Relaxed structures: HfS2

One point defect at a time was put into a sheet of HfS2: Hf vacancy; S-on-Hf antisite; S vacancy. The perfect cell has 36 atoms. Its lattice was held, and the atoms relaxed.

A sheet of HfS2, relaxed in PBEsol (GPAW):
36
Lattice="0 12.0922 0 -10.4721 -6.0461 0 0 0 16.1304" pbc="T T F"
S -8.727 -5.038 6.5
S -6.981 -2.015 6.5
S -3.491 -2.015 6.5
S -8.727 1.008 6.5
S -5.236 1.008 6.5
S -1.745 1.008 6.5
S -6.981 4.031 6.5
S -3.491 4.031 6.5
S 0 4.031 6.5
S -5.236 7.054 6.5
S -1.745 7.054 6.5
S 0 10.077 6.5
Hf -6.981 -4.031 8.065
Hf -8.727 -1.008 8.065
Hf -5.236 -1.008 8.065
Hf -1.745 -1.008 8.065
Hf -6.981 2.015 8.065
Hf -3.491 2.015 8.065
Hf 0 2.015 8.065
Hf -8.727 5.038 8.065
Hf -5.236 5.038 8.065
Hf -1.745 5.038 8.065
Hf -3.491 8.061 8.065
Hf 0 8.061 8.065
S -8.727 -5.038 9.63
S -6.981 -2.015 9.63
S -3.491 -2.015 9.63
S -8.727 1.008 9.63
S -5.236 1.008 9.63
S -1.745 1.008 9.63
S -6.981 4.031 9.63
S -3.491 4.031 9.63
S 0 4.031 9.63
S -5.236 7.054 9.63
S -1.745 7.054 9.63
S 0 10.077 9.63

A neutral Hf vacancy in a sheet of HfS2, 36-atom cell, relaxed in PBEsol (GPAW):
35
Lattice="0 12.0922 0 -10.4721 -6.0461 0 0 0 16.1304" pbc="T T F"
S -6.945 -2.03 6.481
S -10.47 -1.856 6.485
S -1.882 0.926 6.485
S -8.712 1.004 6.495
S -5.233 0.982 6.487
S -10.441 4.006 6.481
S -6.963 4.005 6.488
S -3.488 4.029 6.49
S -5.204 7.051 6.488
S -1.722 7.063 6.487
S -3.48 10.066 6.495
S -8.952 -4.909 6.995
Hf -8.744 -1.047 8.059
Hf -5.196 -1.003 8.059
Hf -1.72 -0.974 8.059
Hf -10.456 1.978 8.059
Hf -6.954 1.976 8.059
Hf -3.452 2 8.059
Hf -8.718 4.896 8.059
Hf -5.206 5.021 8.059
Hf -1.712 5.013 8.059
Hf -6.854 8.125 8.059
Hf -3.443 8.057 8.059
S -8.952 -4.909 9.124
S -6.945 -2.03 9.637
S -10.47 -1.856 9.633
S -1.882 0.926 9.633
S -8.712 1.004 9.623
S -5.233 0.982 9.631
S -10.441 4.006 9.637
S -6.963 4.005 9.63
S -3.488 4.029 9.628
S -5.204 7.051 9.63
S -1.722 7.063 9.631
S -3.48 10.066 9.623

A neutral S-on-Hf antisite in a sheet of HfS2, 36-atom cell, relaxed in PBEsol (GPAW):
36
Lattice="0 12.0922 0 -10.4721 -6.0461 0 0 0 16.1304" pbc="T T F"
S -8.778 0.952 6.347
S -5.318 7.051 6.347
S -8.763 -5.013 6.418
S -0.004 4 6.418
S -7.152 4.129 6.404
S -1.753 6.87 6.404
S -6.892 -1.954 6.452
S -3.434 -1.98 6.598
S -5.185 1.053 6.598
S -3.541 3.882 6.614
S -0.162 10.121 6.614
S -1.765 1.006 7.38
S -9.707 -3.58 7.767
Hf -7.066 2.03 7.863
Hf -5.308 5.065 7.892
Hf -3.529 7.994 7.863
Hf -0.02 8 7.892
Hf -7.028 -3.99 8.015
Hf -8.723 -1.055 8.015
Hf -5.266 -1.016 8.123
Hf -1.765 4.995 8.156
Hf -8.782 5.057 8.156
Hf -3.734 2.106 8.477
Hf -1.796 10.842 8.477
S -8.723 1.031 9.487
S -1.675 1.057 9.509
S -6.901 3.963 9.517
S -5.222 7.059 9.487
S -1.772 7.171 9.517
S -7.019 -2.028 9.623
S -0.013 4.243 9.63
S -8.557 6.95 9.63
S -5.458 0.95 9.74
S -10.362 3.893 9.747
S -3.563 4.209 9.747
S -3.659 9.928 9.74

A neutral S vacancy in a sheet of HfS2, 36-atom cell, relaxed in PBEsol (GPAW):
35
Lattice="0 12.0922 0 -10.4721 -6.0461 0 0 0 16.1304" pbc="T T F"
S -5.236 1.008 6.292
S -1.745 7.054 6.292
S -3.349 -1.933 6.41
S -8.727 0.844 6.41
S -3.633 4.113 6.41
S -10.453 -2.155 6.617
S -7.001 -2.155 6.617
S -1.615 1.061 6.617
S -10.361 4.117 6.617
S -7.093 4.117 6.617
S -5.367 7.107 6.617
Hf -5.194 -0.984 7.881
Hf -6.982 1.967 7.881
Hf -3.532 2.04 7.881
Hf -1.787 5.062 7.881
Hf 0.001 8.013 7.881
Hf -3.449 8.086 7.881
Hf -8.727 -1.018 8.146
Hf -1.737 -1.003 8.146
Hf -5.245 5.043 8.146
Hf -6.654 -3.842 8.491
Hf -0.327 2.204 8.491
Hf -8.727 4.66 8.491
S -8.727 -5.038 8.99
S -3.583 -2.069 9.537
S -5.236 1.008 9.459
S -8.727 1.114 9.537
S -3.398 3.977 9.537
S -1.745 7.054 9.459
S -6.927 -1.793 9.77
S -1.965 0.943 9.77
S -6.816 3.873 9.77
S -0.054 4.253 9.77
S -5.017 6.989 9.77
S -0.165 9.919 9.77
